Relaxed structures: Al5As2Sb3

Biaxial strain was applied to Al5As2Sb3 in the (11-20) plane. Positive strain is tensile. Indices refer to the conventional cell of the ordered crystal (R-3m). On the cubic axes of the simpler crystal in which As and Sb aren't told apart, (11-20) is of the type {110}. The atoms and the rest of the lattice relaxed, so that the only stress is the imposed one.

Al5As2Sb3 (R-3m), relaxed in r2SCAN (our DFT code):
{"group": "R-3m", "cell": {"a": 3.849, "c": 49.798}, "sites": [["Al", "3b", 0, 0, 0.5], ["Al", "6c", 0, 0, 0.0942], ["Al", "6c", 0, 0, 0.2974], ["As", "6c", 0, 0, 0.3989], ["Sb", "3a", 0, 0, 0], ["Sb", "6c", 0, 0, 0.2017]]}

Al5As2Sb3 (R-3m), relaxed in optB86b-vdW (VASP):
{"group": "R-3m", "cell": {"a": 3.856, "c": 50.245}, "sites": [["Al", "3b", 0, 0, 0.5], ["Al", "6c", 0, 0, 0.0942], ["Al", "6c", 0, 0, 0.2971], ["As", "6c", 0, 0, 0.3989], ["Sb", "3a", 0, 0, 0], ["Sb", "6c", 0, 0, 0.2017]]}

Al5As2Sb3 (R-3m), relaxed in r2SCAN-L (VASP):
{"group": "R-3m", "cell": {"a": 3.853, "c": 49.738}, "sites": [["Al", "3b", 0, 0, 0.5], ["Al", "6c", 0, 0, 0.0941], ["Al", "6c", 0, 0, 0.2974], ["As", "6c", 0, 0, 0.3989], ["Sb", "3a", 0, 0, 0], ["Sb", "6c", 0, 0, 0.2017]]}

Al5As2Sb3 (R-3m), relaxed in LAK (VASP):
{"group": "R-3m", "cell": {"a": 3.876, "c": 50.415}, "sites": [["Al", "3b", 0, 0, 0.5], ["Al", "6c", 0, 0, 0.0937], ["Al", "6c", 0, 0, 0.2971], ["As", "6c", 0, 0, 0.3989], ["Sb", "3a", 0, 0, 0], ["Sb", "6c", 0, 0, 0.2017]]}

Al5As2Sb3 (R-3m), -1% biaxial strain in the (11-20) plane, relaxed in r2SCAN (our DFT code):
{"group": "C2/m", "cell": {"a": 6.6, "b": 3.888, "c": 16.584, "beta": 97.62}, "sites": [["Al", "2d", 0, 0.5, 0.5], ["Al", "4i", 0.096, 0, 0.283], ["Al", "4i", 0.2023, 0.5, 0.1078], ["As", "4i", 0.0995, 0.5, 0.8031], ["Sb", "2a", 0, 0, 0], ["Sb", "4i", 0.1999, 0, 0.6052]]}

Al5As2Sb3 (R-3m), -1% biaxial strain in the (11-20) plane, relaxed in HSE06 (our DFT code):
{"group": "C2/m", "cell": {"a": 6.561, "b": 3.868, "c": 16.622, "beta": 97.56}, "sites": [["Al", "2d", 0, 0.5, 0.5], ["Al", "4i", 0.0956, 0, 0.2823], ["Al", "4i", 0.2023, 0.5, 0.1077], ["As", "4i", 0.0993, 0.5, 0.8033], ["Sb", "2a", 0, 0, 0], ["Sb", "4i", 0.1997, 0, 0.6053]]}

Al5As2Sb3 (R-3m), -2% biaxial strain in the (11-20) plane, relaxed in r2SCAN (our DFT code):
{"group": "C2/m", "cell": {"a": 6.533, "b": 3.927, "c": 16.416, "beta": 97.62}, "sites": [["Al", "2d", 0, 0.5, 0.5], ["Al", "4i", 0.0973, 0, 0.2835], ["Al", "4i", 0.2025, 0.5, 0.1079], ["As", "4i", 0.0984, 0.5, 0.8029], ["Sb", "2a", 0, 0, 0], ["Sb", "4i", 0.1981, 0, 0.6049]]}

Al5As2Sb3 (R-3m), -2% biaxial strain in the (11-20) plane, relaxed in PBEsol (our DFT code):
{"group": "C2/m", "cell": {"a": 6.48, "b": 3.9, "c": 16.431, "beta": 97.55}, "sites": [["Al", "2d", 0, 0.5, 0.5], ["Al", "4i", 0.0959, 0, 0.2832], ["Al", "4i", 0.203, 0.5, 0.1083], ["As", "4i", 0.0994, 0.5, 0.8032], ["Sb", "2a", 0, 0, 0], ["Sb", "4i", 0.1989, 0, 0.6053]]}

Al5As2Sb3 (R-3m), -2% biaxial strain in the (11-20) plane, relaxed in HSE06 (our DFT code):
{"group": "C2/m", "cell": {"a": 6.494, "b": 3.911, "c": 16.454, "beta": 97.56}, "sites": [["Al", "2d", 0, 0.5, 0.5], ["Al", "4i", 0.0971, 0, 0.2829], ["Al", "4i", 0.2027, 0.5, 0.1079], ["As", "4i", 0.0979, 0.5, 0.803], ["Sb", "2a", 0, 0, 0], ["Sb", "4i", 0.1975, 0, 0.6049]]}

Al5As2Sb3 (R-3m), -3% biaxial strain in the (11-20) plane, relaxed in r2SCAN (our DFT code):
{"group": "C2/m", "cell": {"a": 6.466, "b": 3.96, "c": 16.249, "beta": 97.62}, "sites": [["Al", "2d", 0, 0.5, 0.5], ["Al", "4i", 0.0972, 0, 0.2837], ["Al", "4i", 0.2025, 0.5, 0.1079], ["As", "4i", 0.0983, 0.5, 0.8028], ["Sb", "2a", 0, 0, 0], ["Sb", "4i", 0.1974, 0, 0.6049]]}

Al5As2Sb3 (R-3m), -3% biaxial strain in the (11-20) plane, relaxed in PBEsol (our DFT code):
{"group": "C2/m", "cell": {"a": 6.414, "b": 3.942, "c": 16.264, "beta": 97.55}, "sites": [["Al", "2d", 0, 0.5, 0.5], ["Al", "4i", 0.0959, 0, 0.2835], ["Al", "4i", 0.2032, 0.5, 0.1084], ["As", "4i", 0.0992, 0.5, 0.8031], ["Sb", "2a", 0, 0, 0], ["Sb", "4i", 0.1979, 0, 0.6052]]}

Al5As2Sb3 (R-3m), -3% biaxial strain in the (11-20) plane, relaxed in optB86b-vdW (VASP):
{"group": "C2/m", "cell": {"a": 6.478, "b": 3.977, "c": 16.39, "beta": 97.57}, "sites": [["Al", "2d", 0, 0.5, 0.5], ["Al", "4i", 0.0961, 0, 0.2835], ["Al", "4i", 0.203, 0.5, 0.1084], ["As", "4i", 0.0991, 0.5, 0.803], ["Sb", "2a", 0, 0, 0], ["Sb", "4i", 0.1977, 0, 0.605]]}

Al5As2Sb3 (R-3m), -3% biaxial strain in the (11-20) plane, relaxed in r2SCAN-L (VASP):
{"group": "C2/m", "cell": {"a": 6.474, "b": 3.967, "c": 16.22, "beta": 97.65}, "sites": [["Al", "2d", 0, 0.5, 0.5], ["Al", "4i", 0.0973, 0, 0.2838], ["Al", "4i", 0.2012, 0.5, 0.1079], ["As", "4i", 0.0986, 0.5, 0.8028], ["Sb", "2a", 0, 0, 0], ["Sb", "4i", 0.1973, 0, 0.6048]]}

Al5As2Sb3 (R-3m), -3% biaxial strain in the (11-20) plane, relaxed in LAK (VASP):
{"group": "C2/m", "cell": {"a": 6.512, "b": 3.984, "c": 16.445, "beta": 97.59}, "sites": [["Al", "2d", 0, 0.5, 0.5], ["Al", "4i", 0.096, 0, 0.2823], ["Al", "4i", 0.2027, 0.5, 0.1086], ["As", "4i", 0.0983, 0.5, 0.803], ["Sb", "2a", 0, 0, 0], ["Sb", "4i", 0.197, 0, 0.6049]]}

Al5As2Sb3 (R-3m), -3% biaxial strain in the (11-20) plane, relaxed in HSE06 (our DFT code):
{"group": "C2/m", "cell": {"a": 6.428, "b": 3.945, "c": 16.286, "beta": 97.56}, "sites": [["Al", "2d", 0, 0.5, 0.5], ["Al", "4i", 0.0968, 0, 0.2831], ["Al", "4i", 0.2029, 0.5, 0.1079], ["As", "4i", 0.0979, 0.5, 0.803], ["Sb", "2a", 0, 0, 0], ["Sb", "4i", 0.1967, 0, 0.6049]]}

Al5As2Sb3 (R-3m), -3% biaxial strain in the (11-20) plane, other dimensions held, relaxed in r2SCAN (our DFT code):
{"group": "C2/m", "cell": {"a": 6.466, "b": 3.849, "c": 16.249, "beta": 97.62}, "sites": [["Al", "2d", 0, 0.5, 0.5], ["Al", "4i", 0.097, 0, 0.2837], ["Al", "4i", 0.2027, 0.5, 0.1079], ["As", "4i", 0.0989, 0.5, 0.803], ["Sb", "2a", 0, 0, 0], ["Sb", "4i", 0.1992, 0, 0.6053]]}

Al5As2Sb3 (R-3m), -3% biaxial strain in the (11-20) plane, other dimensions held, relaxed in PBEsol (our DFT code):
{"group": "C2/m", "cell": {"a": 6.414, "b": 3.818, "c": 16.264, "beta": 97.55}, "sites": [["Al", "2d", 0, 0.5, 0.5], ["Al", "4i", 0.0956, 0, 0.2832], ["Al", "4i", 0.2029, 0.5, 0.1082], ["As", "4i", 0.0999, 0.5, 0.8034], ["Sb", "2a", 0, 0, 0], ["Sb", "4i", 0.2001, 0, 0.6057]]}

Al5As2Sb3 (R-3m), -3% biaxial strain in the (11-20) plane, other dimensions held, relaxed in HSE06 (our DFT code):
{"group": "C2/m", "cell": {"a": 6.428, "b": 3.826, "c": 16.286, "beta": 97.56}, "sites": [["Al", "2d", 0, 0.5, 0.5], ["Al", "4i", 0.0967, 0, 0.2831], ["Al", "4i", 0.2028, 0.5, 0.1078], ["As", "4i", 0.0987, 0.5, 0.8032], ["Sb", "2a", 0, 0, 0], ["Sb", "4i", 0.199, 0, 0.6053]]}
